Relaxed structures: KGeTe3

In KGeTe3, one K atom in 6 was replaced by Rb, Sr or Ba. All runs used one cell of 30 atoms, in which the atoms and the lattice relaxed.

KGeTe3 (P-1), relaxed in r2SCAN:
{"group": "P-1", "cell": {"a": 7.36, "b": 7.799, "c": 8.027, "alpha": 105.92, "beta": 114.08, "gamma": 103.64}, "sites": [["Ge", "2i", 0.1414, 0.437, 0.8792], ["K", "2i", 0.2241, 0.2079, 0.3234], ["Te", "2i", 0.2207, 0.6157, 0.6687], ["Te", "2i", 0.2741, 0.7096, 0.2317], ["Te", "2i", 0.2867, 0.1724, 0.8819]]}

KGeTe3 (P-1), relaxed in PBEsol:
{"group": "P-1", "cell": {"a": 7.202, "b": 7.563, "c": 7.925, "alpha": 106.22, "beta": 114.59, "gamma": 103.39}, "sites": [["Ge", "2i", 0.1455, 0.4392, 0.879], ["K", "2i", 0.2227, 0.2148, 0.3151], ["Te", "2i", 0.229, 0.6274, 0.6712], ["Te", "2i", 0.2826, 0.7198, 0.24], ["Te", "2i", 0.2926, 0.1618, 0.8751]]}

Rb substituting for K in KGeTe3 (P-1), 1 in 6, relaxed in r2SCAN:
30
Lattice="5.5178 7.625 0.0715 5.1086 -4.5362 -6.7387 -11.457 3.0181 -6.6737" pbc="T T T"
Te -3.068 4.333 -12.58
Rb -0.615 6.711 -11.192
Te -2.331 0.38 -11.086
Te -8.141 1.18 -8.935
K 3.139 2.604 -8.946
Te -0.575 1.106 -8.838
K -4.293 2.44 -8.819
Te 3.305 -1.659 -8.281
Te -5.897 5.928 -8.169
Te 1.499 6.038 -8.138
Ge 5.73 -0.868 -7.563
Te -1.883 4.776 -7.499
Ge -3.473 6.758 -7.48
Ge -1.602 -0.855 -7.428
Te 5.43 4.723 -7.273
Te 1.105 1.399 -6.069
Ge 2.633 -0.647 -5.957
Te -6.252 1.39 -5.8
Ge -6.573 6.892 -5.809
Ge 0.803 7.009 -5.784
Te 5.06 0.085 -5.188
Te -2.295 0.164 -5.11
Te -4.147 7.703 -5.11
K -3.839 3.708 -4.553
K 3.383 3.542 -4.387
Te -0.123 4.975 -4.427
Te 7.121 5.042 -4.447
Te 1.541 5.72 -2.163
K 5.248 6.982 -2.057
Te 2.171 1.674 -0.954

Rb substituting for K in KGeTe3 (P-1), 1 in 6, relaxed in PBEsol:
30
Lattice="5.4297 7.4197 -0.0296 5.029 -4.3276 -6.5764 -11.1707 2.9488 -6.4779" pbc="T T T"
Rb -5.95 -0.744 -11.007
Te -2.277 0.383 -10.883
Te -0.539 1.234 -8.662
K 3.089 2.457 -8.656
Te -7.837 1.267 -8.636
K -4.147 2.361 -8.572
Te 3.275 -1.551 -8.13
Te -5.718 5.771 -8.071
Te 1.512 5.84 -8.091
Ge 5.693 -0.72 -7.391
Te -1.716 4.616 -7.382
Ge -1.513 -0.771 -7.285
Te 5.477 4.62 -7.309
Ge -3.304 6.621 -7.335
Ge 2.593 -0.566 -5.787
Te 8.193 1.432 -5.808
Te 1.02 1.461 -5.82
Te -6.184 1.421 -5.661
Ge -6.398 6.717 -5.708
Ge 0.804 6.817 -5.744
Te -2.216 0.222 -4.95
Te 5.009 0.244 -5.025
Te -3.983 7.549 -4.961
K 3.405 3.633 -4.461
K -3.739 3.654 -4.481
Te -0.127 4.79 -4.385
Te 7.043 4.874 -4.412
Te 1.59 5.644 -2.165
K 5.2 6.789 -2.079
Te 2.236 1.598 -0.923

Sr substituting for K in KGeTe3 (P-1), 1 in 6, relaxed in r2SCAN:
30
Lattice="5.5154 7.4599 0.0772 5.1115 -4.446 -6.8185 -11.4309 2.9289 -6.7117" pbc="T T T"
Te -2.851 4.561 -12.368
Sr -6.047 -0.792 -11.329
Te -2.369 0.417 -11.243
K -4.166 2.724 -9.1
Te -7.8 1.024 -8.963
Te -0.746 1.202 -8.981
K 3.021 2.236 -8.874
Te 3.296 -1.645 -8.394
Te 1.442 5.739 -8.397
Te -5.824 6.03 -8.201
Ge -1.639 -0.895 -7.679
Ge 5.723 -0.894 -7.65
Te 5.421 4.561 -7.735
Te -9.358 4.39 -7.301
Ge -3.426 6.703 -7.28
Te -1.974 4.566 -7.176
Te -6.183 1.392 -6.282
Ge 2.598 -0.702 -6
Ge 0.781 6.742 -6.038
Te 1.089 1.347 -5.916
Ge -6.501 6.925 -5.77
Te -2.334 -0.04 -5.253
Te 5.058 -0.019 -5.225
Te -4.121 7.733 -4.903
K 3.629 3.546 -4.66
Te -0.293 4.826 -4.59
Te 7.361 4.771 -4.395
K -4.046 3.356 -4.332
Te 1.568 5.452 -2.335
K 5.2 6.812 -2.135

Sr substituting for K in KGeTe3 (P-1), 1 in 6, relaxed in PBEsol:
30
Lattice="5.3957 7.1864 0.0143 5.0817 -4.2864 -6.7404 -11.1513 2.8525 -6.4938" pbc="T T T"
Te -2.785 4.428 -12.272
Sr -5.842 -0.729 -11.113
Te -2.281 0.327 -11.007
Te -7.619 1.09 -8.826
Te -0.567 1.26 -8.829
K 3.099 2.205 -8.769
K -4.054 2.423 -8.738
Te 3.332 -1.631 -8.368
Te 1.483 5.565 -8.272
Te -5.646 5.673 -8.075
Ge -1.495 -0.766 -7.454
Ge 5.714 -0.808 -7.529
Te 5.469 4.398 -7.508
Te -1.749 4.366 -7.157
Ge -3.258 6.478 -7.168
Te -9.024 4.243 -7.105
Ge 2.553 -0.712 -5.998
Te -6.152 1.391 -5.965
Te 1.061 1.374 -5.867
Ge 0.789 6.528 -5.893
Ge -6.404 6.61 -5.703
Te 4.99 -0.026 -5.092
Te -2.214 0.117 -5.054
Te -4.048 7.475 -4.805
K 3.519 3.457 -4.559
Te 7.153 4.494 -4.459
K -3.879 3.427 -4.361
Te -0.187 4.559 -4.449
Te 1.594 5.425 -2.254
K 5.191 6.499 -2.144

Ba substituting for K in KGeTe3 (P-1), 1 in 6, relaxed in r2SCAN:
30
Lattice="5.5448 7.506 0.099 5.1354 -4.4902 -6.8541 -11.4353 2.8878 -6.664" pbc="T T T"
Te -2.886 4.368 -12.498
Ba -6.076 -0.925 -11.304
Te -2.302 0.326 -11.177
K -4.138 2.618 -9.037
Te -7.883 1.054 -8.919
Te -0.644 1.121 -8.922
K 3.125 2.273 -8.889
Te 3.31 -1.695 -8.411
Te 1.544 5.771 -8.287
Te -5.792 5.939 -8.175
Ge 5.728 -0.911 -7.676
Ge -1.581 -0.933 -7.578
Te 5.479 4.544 -7.556
Te -9.336 4.415 -7.381
Te -1.879 4.596 -7.29
Ge -3.399 6.676 -7.288
Te -6.194 1.379 -6.179
Ge 2.61 -0.729 -6.034
Te 1.093 1.329 -6.006
Ge 0.821 6.799 -5.958
Ge -6.494 6.824 -5.749
Te 5.062 -0.018 -5.255
Te -2.327 -0.01 -5.195
Te -4.115 7.634 -4.878
K 3.536 3.524 -4.57
Te -0.221 4.841 -4.547
K -3.96 3.458 -4.404
Te 7.367 4.815 -4.375
Te 1.533 5.531 -2.285
K 5.256 6.828 -2.129

Ba substituting for K in KGeTe3 (P-1), 1 in 6, relaxed in PBEsol:
30
Lattice="5.4227 7.2234 0.0607 5.088 -4.3355 -6.7998 -11.1404 2.7786 -6.463" pbc="T T T"
Ba -5.916 -0.902 -11.092
Te -2.253 0.206 -10.995
Te -7.669 1.097 -8.77
Te -0.517 1.168 -8.836
K 3.16 2.191 -8.789
K -4.029 2.294 -8.687
Te 3.341 -1.682 -8.349
Te 1.561 5.545 -8.184
Te -5.623 5.578 -8.07
Ge 5.727 -0.84 -7.54
Ge -1.451 -0.831 -7.419
Te 5.521 4.352 -7.42
Te -1.69 4.356 -7.267
Ge -3.245 6.412 -7.187
Te -8.978 4.212 -7.111
Ge 2.581 -0.718 -5.994
Te 8.314 1.434 -5.982
Te -6.15 1.346 -5.892
Te 1.072 1.359 -5.914
Ge 0.818 6.521 -5.824
Ge -6.386 6.489 -5.691
Te 5.01 0.007 -5.122
Te -2.211 0.09 -5.044
Te -4.023 7.352 -4.794
K 3.491 3.456 -4.536
K -3.806 3.438 -4.384
Te -0.131 4.54 -4.388
Te 7.178 4.534 -4.407
Te 1.606 5.444 -2.209
K 5.253 6.55 -2.139
